Relaxed structures: YNbO4

Films of YNbO4 with (001) faces were cut to different thicknesses. Each has the bulk's composition, and bare surfaces. Indices refer to the conventional cell of the ordered crystal (P2/c). The in-plane lattice was held at the bulk's, and all atoms relaxed.

The (001) surface of YNbO4 (P2/c), 5.3 Å film, relaxed in r2SCAN (VASP):
12
Lattice="5.4321 0 0 0 5.1083 0 0 0 18.0656" pbc="T T F"
O 5.285 0.728 6.756
O 2.861 3.815 6.755
Y 1.358 2.272 7.748
Nb 4.073 4.826 7.688
O 2.994 1.031 8.571
O 5.154 3.513 8.57
O 0.278 1.032 9.495
O 2.439 3.513 9.495
Y 4.075 2.273 10.317
Nb 1.359 4.827 10.378
O 2.571 0.73 11.31
O 0.147 3.816 11.31

The (001) surface of YNbO4 (P2/c), 7.9 Å film, relaxed in r2SCAN (VASP):
18
Lattice="5.4321 0 0 0 5.1083 0 0 0 20.6909" pbc="T T F"
O 5.306 0.571 6.718
O 2.904 3.694 6.719
Y 1.387 2.133 7.689
Nb 4.104 4.688 7.683
O 3.034 0.93 8.555
O 5.173 3.337 8.558
O 0.312 0.778 9.383
O 2.46 3.488 9.384
Y 4.102 2.131 10.345
Nb 1.384 4.686 10.345
O 2.46 0.775 11.307
O 0.312 3.485 11.308
O 5.173 0.926 12.133
O 3.034 3.332 12.136
Y 1.387 2.13 13.002
Nb 4.104 4.683 13.008
O 2.904 0.569 13.972
O 5.306 3.692 13.973

The (001) surface of YNbO4 (P2/c), 10.5 Å film, relaxed in r2SCAN (VASP):
24
Lattice="5.4321 0 0 0 5.1083 0 0 0 23.3163" pbc="T T F"
O 5.286 0.431 6.684
O 2.871 3.574 6.69
Y 1.359 2.006 7.664
Nb 4.078 4.56 7.652
O 3.027 0.823 8.517
O 5.123 3.189 8.53
O 0.299 0.623 9.342
O 2.407 3.381 9.352
Y 4.07 1.998 10.282
Nb 1.345 4.553 10.362
O 2.409 0.68 11.306
O 0.3 3.306 11.32
O 5.132 0.675 11.997
O 3.023 3.301 12.01
Y 1.362 1.983 13.034
Nb 4.087 4.537 12.955
O 3.025 0.6 13.964
O 5.133 3.358 13.974
O 0.309 0.792 14.786
O 2.405 3.158 14.799
Y 4.073 1.975 15.653
Nb 1.354 4.529 15.665
O 2.561 0.407 16.626
O 0.146 3.55 16.633
